Tetragonal Mg3ZnZr4Rh4 from first principles

Mg3ZnZr4Rh4 was built from MgZrRh (P4/nmm) by replacing 25% of the Mg by Zn in an ordered pattern.

Method
We optimised the atoms and lattice with plane-wave r2SCAN, keeping the symmetry. For comparison we relaxed it with the hybrid HSE06 and PBEsol.

Computing times, on virtual CPUs of a shared AMD EPYC server
Method | k-points | One run
r2SCAN | 6×6×6 | 80 s on 1 CPU
PBEsol | 6×6×6 | 53 s on 1 CPU
r2SCAN+rVV10 | 6×6×6 | 54 s on 1 CPU
HSE06 | 6×6×6 | 76 s on 8 CPUs
HSEsol | 6×6×6 | 78 s on 8 CPUs
PBEsol+DMFT (w2dynamics) | 8×8×8 | not given
One run is the wall time to compute the 12-atom cell from scratch, at fixed geometry with those k-points, plus any analysis of its bands, orbitals and charges, which differs between methods. DMFT's k-points and times are for primitive cells, which can have fewer atoms, and one run covers its bands and all the iterations of its loop.

HSE06 tends to make a metal's bands too wide and its moments too large, so a GGA is often nearer to measurement. The density of states is a broadened average over interpolated bands, and can be 20% or more from the value at the Fermi level itself.

Structure
The crystal is tetragonal (I4mm). Its primitive cell in POSCAR format:
Mg3ZnZr4Rh4
1.0
-3.2707 3.2707 0
-3.2707 -3.2707 0
3.2707 0 9.848
Zn Mg Zr Rh
1 3 4 4
Direct
0.7947 0.7947 0.0893
0.2958 0.2958 0.0916
0.7081 0.2081 0.9161
0.2081 0.7081 0.9161
0.9445 0.9445 0.3891
0.4475 0.4475 0.3951
0.5525 0.0525 0.6051
0.0525 0.5525 0.6051
0.1289 0.1289 0.7577
0.6276 0.6276 0.7552
0.3699 0.8699 0.2398
0.8699 0.3699 0.2398

Stability
At 0 K, r2SCAN finds no imaginary vibration at the zone centre.

Properties
Property | Method and value
Formation energy (eV/atom) | r2SCAN gives −0.554, HSE06 gives −0.647, PBEsol gives −0.518
Volume per atom (Å³) | r2SCAN gives 17.56, HSE06 gives 17.53, PBEsol gives 17.21
Bulk modulus (GPa) | PBEsol gives 105
Density of states within 0.4 eV of E_F (states/eV per atom) | r2SCAN gives 0.59, HSE06 gives 0.45, PBEsol gives 0.61
Shear modulus (GPa) | PBEsol gives 57

It has no band gap in r2SCAN, and the states at the Fermi level are mainly Zr d and Rh d. It has none in HSE06 or HSEsol either. Dynamical mean-field theory (PBEsol+DMFT in w2dynamics; U = 4.5 eV and J = 0.67 eV on Rh d) describes the paramagnet at 600 K. Such results depend on U and J. The paramagnet is a Fermi liquid. It has a mass enhancement of 1.0 and no large unscreened d moment.